Relaxed structures: Al2Cu

One point defect at a time was put into Al2Cu: Al vacancy; Cu vacancy. The perfect cell has 48 atoms. Its lattice was held, and the atoms relaxed.

A neutral Al vacancy in Al2Cu (Fm-3m), 48-atom cell, relaxed in r2SCAN:
{"group": "I-43m", "cell": {"a": 11.469}, "sites": [["Al", "6b", 0, 0, 0.5], ["Al", "8c", 0.2494, 0.2494, 0.2494], ["Al", "12d", 0, 0.25, 0.5], ["Al", "12e", 0, 0, 0.2497], ["Al", "24g", 0.0007, 0.2484, 0.2484], ["Cu", "8c", 0.1251, 0.1251, 0.8749], ["Cu", "24g", 0.1243, 0.3741, 0.6259]]}

A neutral Al vacancy in Al2Cu (Fm-3m), 48-atom cell, relaxed in PBE:
{"group": "I-43m", "cell": {"a": 11.567}, "sites": [["Al", "6b", 0, 0, 0.5], ["Al", "8c", 0.2495, 0.2495, 0.2495], ["Al", "12d", 0, 0.25, 0.5], ["Al", "12e", 0, 0, 0.2496], ["Al", "24g", 0.0006, 0.2485, 0.2485], ["Cu", "8c", 0.1246, 0.1246, 0.8754], ["Cu", "24g", 0.1242, 0.3741, 0.6259]]}

A neutral Cu vacancy in Al2Cu (Fm-3m), 48-atom cell, relaxed in r2SCAN:
{"group": "Im-3m", "cell": {"a": 11.469}, "sites": [["Al", "16f", 0.1235, 0.1235, 0.1235], ["Al", "48k", 0.1245, 0.3744, 0.3744], ["Cu", "6b", 0, 0, 0.5], ["Cu", "24h", 0, 0.2482, 0.2482]]}

A neutral Cu vacancy in Al2Cu (Fm-3m), 48-atom cell, relaxed in PBE:
{"group": "Im-3m", "cell": {"a": 11.567}, "sites": [["Al", "16f", 0.1225, 0.1225, 0.1225], ["Al", "48k", 0.1245, 0.3743, 0.3743], ["Cu", "6b", 0, 0, 0.5], ["Cu", "24h", 0, 0.248, 0.248]]}
